Trigonal Sc2MnZrO6 from first principles

Sc2MnZrO6 was derived from Sc2MnTiO6 (R3) by replacing Ti by Zr.

Method
Structure relaxed by r2SCAN in the program VASP. Also run on that structure: the hybrid HSE06 (VASP). Relaxed separately: PBEsol (GPAW).

Computing times, on virtual CPUs of a shared AMD EPYC server
Method | k-points | One run
r2SCAN (VASP) | 7×7×7 | not given
PBEsol (GPAW) | 7×7×7 | 4.1 min on 8 CPUs
r2SCANh (VASP) | 3×3×3 | not given
HSE06 (VASP) | 4×4×4 | not given
PBEsol+DMFT (w2dynamics) | 8×8×8 | not given
One run is the wall time to compute the 10-atom cell from scratch, at fixed geometry with those k-points, plus any analysis of its bands, orbitals and charges, which differs between methods. Semilocal runs correct the energies, forces and stresses of r2SCANh (VASP) for a coarse k-mesh, and a single run's time leaves them out. DMFT's k-points and times are for primitive cells, which can have fewer atoms, and one run covers its bands and all the iterations of its loop.

The formation energy's elemental references include antiferromagnetic fcc Mn. The spins were started parallel, and another order may lie lower.

Structure
The crystal is trigonal (R3). Its primitive cell in POSCAR format:
Sc2MnZrO6
1.0
2.6914 1.5539 4.7913
-2.6914 1.5539 4.7913
0 -3.1077 4.7913
O Sc Zr Mn
6 2 1 1
Direct
0.5776 0.8854 0.1913
0.8854 0.1913 0.5776
0.1913 0.5776 0.8854
0.4018 0.0889 0.6739
0.0889 0.6739 0.4018
0.6739 0.4018 0.0889
0.7829 0.7829 0.7829
0.2836 0.2836 0.2836
0.4939 0.4939 0.4939
0.9998 0.9998 0.9998

Stability
At 0 K, the machine-learned potential PET-OMat-S finds no imaginary vibration in a supercell of 80 atoms.

Properties
Band gap (eV): r2SCAN gives 2.64, HSE06 gives 4.29, PBEsol gives 1.64
Formation energy (eV/atom): r2SCAN gives −3.429, PBEsol gives −3.070
Spin moment per atom (μB): r2SCAN gives 0.50, HSE06 gives 0.50, PBEsol gives 0.50
Volume per atom (Å³): r2SCAN gives 12.02, PBEsol gives 11.77
Harmonic-mean electron mass (m_e): r2SCAN gives 1.946

In r2SCAN the valence edge is mainly Mn d and O p; the conduction edge is mainly Sc d, Zr d and Mn d. Dynamical mean-field theory (PBEsol+DMFT in w2dynamics; U = 6.8 eV and J = 0.76 eV on Mn d; a static U of 8 eV on O p) describes the paramagnet at 600 K. Such results depend on U and J, and a gap is typically 0.6 eV off. The paramagnet is an insulator, whose states are 55% Mn d just below the gap and 2% just above. It has a gap of about 3.9 eV and unscreened d moments of up to 4.8 μB.